Relaxed structures: In3PSb2

A uniaxial stress strained In3PSb2 along [100]. Positive strain is tensile. Indices refer to the conventional cell of the ordered crystal (I4/mmm). The atoms and the rest of the lattice relaxed, so that the only stress is the imposed one.

In3PSb2 (I4/mmm), -0.8% uniaxial strain along [100], relaxed in r2SCAN (VASP):
{"group": "Immm", "cell": {"a": 4.152, "b": 4.202, "c": 17.772}, "sites": [["In", "2a", 0, 0, 0], ["In", "4i", 0, 0, 0.3485], ["P", "2c", 0, 0, 0.5], ["Sb", "4i", 0, 0, 0.1683]]}

In3PSb2 (I4/mmm), -0.8% uniaxial strain along [100], relaxed in PBE (VASP):
{"group": "Immm", "cell": {"a": 4.18, "b": 4.234, "c": 17.987}, "sites": [["In", "2a", 0, 0, 0], ["In", "4i", 0, 0, 0.35], ["P", "2c", 0, 0, 0.5], ["Sb", "4i", 0, 0, 0.1701]]}

In3PSb2 (I4/mmm), +0.8% uniaxial strain along [100], relaxed in r2SCAN (VASP):
{"group": "Immm", "cell": {"a": 4.168, "b": 4.219, "c": 17.73}, "sites": [["In", "2a", 0, 0, 0], ["In", "4i", 0, 0, 0.3482], ["P", "2c", 0, 0, 0.5], ["Sb", "4i", 0, 0, 0.1681]]}

In3PSb2 (I4/mmm), +0.8% uniaxial strain along [100], relaxed in PBE (VASP):
{"group": "Immm", "cell": {"a": 4.195, "b": 4.248, "c": 17.942}, "sites": [["In", "2a", 0, 0, 0], ["In", "4i", 0, 0, 0.3496], ["P", "2c", 0, 0, 0.5], ["Sb", "4i", 0, 0, 0.1698]]}

In3PSb2 (I4/mmm), +1.6% uniaxial strain along [100], relaxed in r2SCAN (VASP):
{"group": "Immm", "cell": {"a": 4.15, "b": 4.252, "c": 17.707}, "sites": [["In", "2a", 0, 0, 0], ["In", "4i", 0, 0, 0.3481], ["P", "2c", 0, 0, 0.5], ["Sb", "4i", 0, 0, 0.168]]}

In3PSb2 (I4/mmm), +1.6% uniaxial strain along [100], relaxed in PBE (VASP):
{"group": "Immm", "cell": {"a": 4.177, "b": 4.282, "c": 17.914}, "sites": [["In", "2a", 0, 0, 0], ["In", "4i", 0, 0, 0.3495], ["P", "2c", 0, 0, 0.5], ["Sb", "4i", 0, 0, 0.1697]]}

In3PSb2 (I4/mmm), +1.6% uniaxial strain along [100], other dimensions held, relaxed in r2SCAN (VASP):
{"group": "Immm", "cell": {"a": 4.185, "b": 4.252, "c": 17.754}, "sites": [["In", "2a", 0, 0, 0], ["In", "4i", 0, 0, 0.3482], ["P", "2c", 0, 0, 0.5], ["Sb", "4i", 0, 0, 0.1677]]}

In3PSb2 (I4/mmm), +1.6% uniaxial strain along [100], other dimensions held, relaxed in PBE (VASP):
{"group": "Immm", "cell": {"a": 4.214, "b": 4.282, "c": 17.966}, "sites": [["In", "2a", 0, 0, 0], ["In", "4i", 0, 0, 0.3496], ["P", "2c", 0, 0, 0.5], ["Sb", "4i", 0, 0, 0.1693]]}
